Relaxed structures: InGaAl4N6

In InGaAl4N6, every Ga atom was replaced by B, Sc or Y. Each began in the structure of InGaAl4N6, and the atoms and the lattice relaxed within its symmetry.

InScAl4N6 (Cm), held on the lattice of InGaAl4N6, relaxed in PBEsol (VASP):
{"group": "Cm", "cell": {"a": 11.689, "b": 3.185, "c": 7.586, "beta": 104.91}, "sites": [["Al", "2a", 0.0567, 0, 0.5963], ["Al", "2a", 0.112, 0, 0.2368], ["Al", "2a", 0.2757, 0.5, 0.5442], ["Al", "2a", 0.391, 0, 0.2893], ["In", "2a", 0.4452, 0, 0.8884], ["N", "2a", 0.1009, 0.5, 0.1024], ["N", "2a", 0.1481, 0.5, 0.6596], ["N", "2a", 0.2629, 0, 0.4057], ["N", "2a", 0.3186, 0, 0.0405], ["N", "2a", 0.4278, 0.5, 0.7047], ["N", "2a", 0.4826, 0.5, 0.3473], ["Sc", "2a", 0.2186, 0.5, 0.9449]]}
